Relaxed structures: Co6AlGe

One point defect at a time was put into Co6AlGe: Al-on-Co antisite (site 3 of 3); Al-on-Ge antisite; Co-on-Ge antisite. The perfect cell has 32 atoms. Its lattice was held, and the atoms relaxed.

Co6AlGe (P4/mmm), spin-polarized, relaxed in r2SCAN:
{"group": "P4/mmm", "cell": {"a": 3.997, "c": 5.658}, "sites": [["Al", "1b", 0, 0, 0.5], ["Co", "1a", 0, 0, 0], ["Co", "1d", 0.5, 0.5, 0.5], ["Co", "4i", 0, 0.5, 0.2471], ["Ge", "1c", 0.5, 0.5, 0]]}

A neutral Al-on-Co antisite (site 3 of 3) in Co6AlGe (P4/mmm), 32-atom cell, spin-polarized, relaxed in r2SCAN:
32
Lattice="0 7.9945 0 -7.9945 0 0 3.9972 3.9972 5.6582" pbc="T T T"
Co -3.997 4.016 0.011
Ge -5.993 5.996 0.02
Ge -2.002 5.996 0.02
Co -3.997 7.976 0.011
Co -3.997 1.999 1.405
Al 0 1.999 1.411
Co -6.017 3.963 1.401
Co -1.978 3.963 1.401
Co -3.997 5.996 1.399
Co 0 5.996 1.391
Co -6.017 8.029 1.401
Co -1.978 8.029 1.401
Al -3.997 4.006 2.835
Co -5.976 5.996 2.813
Co -2.019 5.996 2.813
Al -3.997 7.986 2.835
Co -5.976 9.993 2.84
Co -2.018 9.993 2.84
Al 0 4.087 2.878
Al 0 7.905 2.878
Co 0 5.996 4.246
Co 0 9.993 4.226
Co -1.998 3.983 4.257
Co 1.998 3.983 4.257
Co -3.997 5.996 4.306
Co -1.998 8.009 4.257
Co 1.998 8.009 4.257
Co -3.997 9.993 4.273
Ge -1.907 5.996 5.569
Ge 1.907 5.996 5.569
Co -3.997 8.001 5.654
Co -3.997 11.985 5.654

A neutral Al-on-Co antisite (site 3 of 3) in Co6AlGe (P4/mmm), 32-atom cell, spin-polarized, relaxed in PBEsol:
32
Lattice="0 7.9228 0 -7.9228 0 0 3.9614 3.9614 5.6082" pbc="T T T"
Co 0 0.043 0.017
Co 0 3.919 0.017
Co -3.961 3.987 0.012
Co -3.961 7.897 0.012
Co -3.961 1.981 1.372
Al 0 1.981 1.442
Co -5.956 3.942 1.38
Co -1.967 3.942 1.38
Co -3.961 5.942 1.389
Co 0 5.942 1.356
Co -5.956 7.942 1.38
Co -1.967 7.942 1.38
Co -5.93 1.981 2.8
Co -1.992 1.981 2.8
Al -3.961 3.946 2.808
Co -5.924 5.942 2.785
Co -1.998 5.942 2.785
Al -3.961 7.938 2.808
Al 0 4.063 2.86
Al 0 7.821 2.86
Co -1.983 3.952 4.222
Co 1.983 3.952 4.222
Co -3.961 5.942 4.233
Co 0 5.942 4.231
Co -1.983 7.932 4.222
Co 1.983 7.932 4.222
Co 0 9.904 4.189
Co -3.961 9.904 4.259
Ge -1.906 5.942 5.538
Ge 1.906 5.942 5.538
Ge -1.975 9.904 5.606
Ge 1.975 9.904 5.606

A neutral Al-on-Ge antisite in Co6AlGe (P4/mmm), 32-atom cell, spin-polarized, relaxed in r2SCAN:
{"group": "I4/mmm", "cell": {"a": 7.994, "c": 11.316}, "sites": [["Al", "2b", 0, 0, 0.5], ["Al", "8f", 0.25, 0.25, 0.25], ["Co", "4d", 0, 0.5, 0.25], ["Co", "4e", 0, 0, 0.253], ["Co", "8h", 0.2471, 0.2471, 0.5], ["Co", "16n", 0, 0.249, 0.1234], ["Co", "16n", 0, 0.2517, 0.375], ["Ge", "2a", 0, 0, 0], ["Ge", "4c", 0, 0.5, 0]]}

A neutral Al-on-Ge antisite in Co6AlGe (P4/mmm), 32-atom cell, spin-polarized, relaxed in PBEsol:
{"group": "I4/mmm", "cell": {"a": 7.923, "c": 11.216}, "sites": [["Al", "2b", 0, 0, 0.5], ["Al", "8f", 0.25, 0.25, 0.25], ["Co", "4d", 0, 0.5, 0.25], ["Co", "4e", 0, 0, 0.2546], ["Co", "8h", 0.2454, 0.2454, 0.5], ["Co", "16n", 0, 0.2484, 0.1224], ["Co", "16n", 0, 0.2536, 0.375], ["Ge", "2a", 0, 0, 0], ["Ge", "4c", 0, 0.5, 0]]}

A neutral Co-on-Ge antisite in Co6AlGe (P4/mmm), 32-atom cell, spin-polarized, relaxed in r2SCAN:
{"group": "I4/mmm", "cell": {"a": 7.994, "c": 11.316}, "sites": [["Al", "8f", 0.25, 0.25, 0.25], ["Co", "2b", 0, 0, 0.5], ["Co", "4d", 0, 0.5, 0.25], ["Co", "4e", 0, 0, 0.2522], ["Co", "8h", 0.2464, 0.2464, 0.5], ["Co", "16n", 0, 0.2485, 0.3761], ["Co", "16n", 0, 0.25, 0.1231], ["Ge", "2a", 0, 0, 0], ["Ge", "4c", 0, 0.5, 0]]}

A neutral Co-on-Ge antisite in Co6AlGe (P4/mmm), 32-atom cell, spin-polarized, relaxed in PBEsol:
{"group": "I4/mmm", "cell": {"a": 7.923, "c": 11.216}, "sites": [["Al", "8f", 0.25, 0.25, 0.25], ["Co", "2b", 0, 0, 0.5], ["Co", "4d", 0, 0.5, 0.25], ["Co", "4e", 0, 0, 0.2584], ["Co", "8h", 0.2413, 0.2413, 0.5], ["Co", "16n", 0, 0.2471, 0.1216], ["Co", "16n", 0, 0.2536, 0.3749], ["Ge", "2a", 0, 0, 0], ["Ge", "4c", 0, 0.5, 0]]}
